Relaxed structures: ReB4

Biaxial strain was applied to ReB4 in the (010) plane. Positive strain is tensile. The atoms and the rest of the lattice relaxed, so that the only stress is the imposed one.

ReB4 (Immm), +0.75% biaxial strain in the (010) plane, relaxed in PBE (GPAW):
{"group": "Immm", "cell": {"a": 3.017, "b": 4.926, "c": 5.725}, "sites": [["B", "8l", 0, 0.1941, 0.345], ["Re", "2a", 0, 0, 0]]}

ReB4 (Immm), +1.5% biaxial strain in the (010) plane, relaxed in PBE (GPAW):
{"group": "Immm", "cell": {"a": 3.039, "b": 4.905, "c": 5.767}, "sites": [["B", "8l", 0, 0.1941, 0.345], ["Re", "2a", 0, 0, 0]]}

ReB4 (Immm), +2.25% biaxial strain in the (010) plane, relaxed in PBE (GPAW):
{"group": "Immm", "cell": {"a": 3.062, "b": 4.885, "c": 5.81}, "sites": [["B", "8l", 0, 0.1942, 0.345], ["Re", "2a", 0, 0, 0]]}

ReB4 (Immm), +2.25% biaxial strain in the (010) plane, other dimensions held, relaxed in PBE (GPAW):
{"group": "Immm", "cell": {"a": 3.062, "b": 4.948, "c": 5.81}, "sites": [["B", "8l", 0, 0.1946, 0.3449], ["Re", "2a", 0, 0, 0]]}
